Relaxed structures: NiMn

In NiMn, every Mn atom was replaced by Co, Cu or W. Each began in the structure of NiMn, and the atoms and the lattice relaxed within its symmetry.

NiMn (Pm-3m), spin-polarized, relaxed in SCAN+rVV10 (VASP):
{"group": "Pm-3m", "cell": {"a": 2.898}, "sites": [["Mn", "1a", 0, 0, 0], ["Ni", "1b", 0.5, 0.5, 0.5]]}

NiCo (Pm-3m), spin-polarized, unstable to distortion according to a learned potential, relaxed in PBEsol (Quantum ESPRESSO):
{"group": "Pm-3m", "cell": {"a": 2.763}, "sites": [["Co", "1a", 0, 0, 0], ["Ni", "1b", 0.5, 0.5, 0.5]]}

NiCo (Pm-3m), spin-polarized, unstable to distortion according to a learned potential, relaxed in SCAN+rVV10 (VASP):
{"group": "Pm-3m", "cell": {"a": 2.794}, "sites": [["Co", "1a", 0, 0, 0], ["Ni", "1b", 0.5, 0.5, 0.5]]}

NiCu (Pm-3m), spin-polarized, relaxed in PBEsol (Quantum ESPRESSO):
{"group": "Pm-3m", "cell": {"a": 2.785}, "sites": [["Cu", "1a", 0, 0, 0], ["Ni", "1b", 0.5, 0.5, 0.5]]}

NiCu (Pm-3m), spin-polarized, relaxed in SCAN+rVV10 (VASP):
{"group": "Pm-3m", "cell": {"a": 2.773}, "sites": [["Cu", "1a", 0, 0, 0], ["Ni", "1b", 0.5, 0.5, 0.5]]}

NiW (Pm-3m), unstable to distortion according to a learned potential, relaxed in r2SCAN (VASP):
{"group": "Pm-3m", "cell": {"a": 2.98}, "sites": [["Ni", "1b", 0.5, 0.5, 0.5], ["W", "1a", 0, 0, 0]]}

NiW (Pm-3m), unstable to distortion according to a learned potential, relaxed in SCAN+rVV10 (VASP):
{"group": "Pm-3m", "cell": {"a": 2.958}, "sites": [["Ni", "1b", 0.5, 0.5, 0.5], ["W", "1a", 0, 0, 0]]}

NiW (Pm-3m), held on the lattice of NiMn, spin-polarized, relaxed in PBEsol (Quantum ESPRESSO):
{"group": "Pm-3m", "cell": {"a": 2.869}, "sites": [["Ni", "1b", 0.5, 0.5, 0.5], ["W", "1a", 0, 0, 0]]}

NiW (Pm-3m), held on the lattice of NiMn, spin-polarized, relaxed in r2SCAN (VASP):
{"group": "Pm-3m", "cell": {"a": 2.924}, "sites": [["Ni", "1b", 0.5, 0.5, 0.5], ["W", "1a", 0, 0, 0]]}

NiW (Pm-3m), held on the lattice of NiMn, spin-polarized, relaxed in SCAN+rVV10 (VASP):
{"group": "Pm-3m", "cell": {"a": 2.898}, "sites": [["Ni", "1b", 0.5, 0.5, 0.5], ["W", "1a", 0, 0, 0]]}
